Relaxed structures: Cs2MnF5

In Cs2MnF5, every Mn atom was replaced by Cr, Fe or Ni. Each began in the structure of Cs2MnF5, and the atoms and the lattice relaxed within its symmetry.

Cs2MnF5 (P4/mmm), spin-polarized, relaxed in HSE06:
{"group": "P4/mmm", "cell": {"a": 6.474, "c": 4.269}, "sites": [["Cs", "2e", 0, 0.5, 0.5], ["F", "1b", 0, 0, 0.5], ["F", "4j", 0.2029, 0.2029, 0], ["Mn", "1a", 0, 0, 0]]}

Cs2MnF5 (P4/mmm), spin-polarized, relaxed in HISS:
{"group": "P4/mmm", "cell": {"a": 6.442, "c": 4.235}, "sites": [["Cs", "2e", 0, 0.5, 0.5], ["F", "1b", 0, 0, 0.5], ["F", "4j", 0.2033, 0.2033, 0], ["Mn", "1a", 0, 0, 0]]}

Cs2CrF5 (P4/mmm), spin-polarized, relaxed in HSE06:
{"group": "P4/mmm", "cell": {"a": 6.695, "c": 3.95}, "sites": [["Cr", "1a", 0, 0, 0], ["Cs", "2e", 0, 0.5, 0.5], ["F", "1b", 0, 0, 0.5], ["F", "4j", 0.2003, 0.2003, 0]]}

Cs2CrF5 (P4/mmm), spin-polarized, relaxed in r2SCAN+rVV10:
{"group": "P4/mmm", "cell": {"a": 6.529, "c": 3.925}, "sites": [["Cr", "1a", 0, 0, 0], ["Cs", "2e", 0, 0.5, 0.5], ["F", "1b", 0, 0, 0.5], ["F", "4j", 0.2054, 0.2054, 0]]}

Cs2CrF5 (P4/mmm), spin-polarized, relaxed in HISS:
{"group": "P4/mmm", "cell": {"a": 6.658, "c": 3.931}, "sites": [["Cr", "1a", 0, 0, 0], ["Cs", "2e", 0, 0.5, 0.5], ["F", "1b", 0, 0, 0.5], ["F", "4j", 0.2009, 0.2009, 0]]}

Cs2FeF5 (P4/mmm), spin-polarized, relaxed in HISS:
{"group": "P4/mmm", "cell": {"a": 6.64, "c": 4.015}, "sites": [["Cs", "2e", 0, 0.5, 0.5], ["F", "1b", 0, 0, 0.5], ["F", "4j", 0.2031, 0.2031, 0], ["Fe", "1a", 0, 0, 0]]}

Cs2NiF5 (P4/mmm), spin-polarized, relaxed in HSE06:
{"group": "P4/mmm", "cell": {"a": 6.45, "c": 4.126}, "sites": [["Cs", "2e", 0, 0.5, 0.5], ["F", "1b", 0, 0, 0.5], ["F", "4j", 0.1981, 0.1981, 0], ["Ni", "1a", 0, 0, 0]]}
